Relaxed structures: Sc2Ru4GaIn

In Sc2Ru4GaIn, every In atom was replaced by Zn, Sn or Tl. Each began in the structure of Sc2Ru4GaIn, and the atoms and the lattice relaxed within its symmetry.

Sc2Ru4GaIn (P4/mmm), relaxed in vdW-DF2 (VASP):
{"group": "P4/mmm", "cell": {"a": 4.593, "c": 6.489}, "sites": [["Ga", "1b", 0, 0, 0.5], ["In", "1c", 0.5, 0.5, 0], ["Ru", "4i", 0, 0.5, 0.2644], ["Sc", "1a", 0, 0, 0], ["Sc", "1d", 0.5, 0.5, 0.5]]}

Sc2Ru4GaZn (P4/mmm), relaxed in PBEsol (VASP):
{"group": "P4/mmm", "cell": {"a": 4.345, "c": 6.155}, "sites": [["Ga", "1b", 0, 0, 0.5], ["Ru", "4i", 0, 0.5, 0.2535], ["Sc", "1a", 0, 0, 0], ["Sc", "1d", 0.5, 0.5, 0.5], ["Zn", "1c", 0.5, 0.5, 0]]}

Sc2Ru4GaZn (P4/mmm), relaxed in vdW-DF2 (VASP):
{"group": "P4/mmm", "cell": {"a": 4.514, "c": 6.384}, "sites": [["Ga", "1b", 0, 0, 0.5], ["Ru", "4i", 0, 0.5, 0.2541], ["Sc", "1a", 0, 0, 0], ["Sc", "1d", 0.5, 0.5, 0.5], ["Zn", "1c", 0.5, 0.5, 0]]}

Sc2Ru4GaSn (P4/mmm), relaxed in PBEsol (VASP):
{"group": "P4/mmm", "cell": {"a": 4.426, "c": 6.244}, "sites": [["Ga", "1b", 0, 0, 0.5], ["Ru", "4i", 0, 0.5, 0.2599], ["Sc", "1a", 0, 0, 0], ["Sc", "1d", 0.5, 0.5, 0.5], ["Sn", "1c", 0.5, 0.5, 0]]}

Sc2Ru4GaSn (P4/mmm), relaxed in vdW-DF2 (VASP):
{"group": "P4/mmm", "cell": {"a": 4.585, "c": 6.477}, "sites": [["Ga", "1b", 0, 0, 0.5], ["Ru", "4i", 0, 0.5, 0.2591], ["Sc", "1a", 0, 0, 0], ["Sc", "1d", 0.5, 0.5, 0.5], ["Sn", "1c", 0.5, 0.5, 0]]}

Sc2Ru4GaTl (P4/mmm), unstable to distortion according to a learned potential, relaxed in PBEsol (VASP):
{"group": "P4/mmm", "cell": {"a": 4.447, "c": 6.293}, "sites": [["Ga", "1b", 0, 0, 0.5], ["Ru", "4i", 0, 0.5, 0.27], ["Sc", "1a", 0, 0, 0], ["Sc", "1d", 0.5, 0.5, 0.5], ["Tl", "1c", 0.5, 0.5, 0]]}

Sc2Ru4GaTl (P4/mmm), unstable to distortion according to a learned potential, relaxed in vdW-DF2 (VASP):
{"group": "P4/mmm", "cell": {"a": 4.621, "c": 6.543}, "sites": [["Ga", "1b", 0, 0, 0.5], ["Ru", "4i", 0, 0.5, 0.2715], ["Sc", "1a", 0, 0, 0], ["Sc", "1d", 0.5, 0.5, 0.5], ["Tl", "1c", 0.5, 0.5, 0]]}
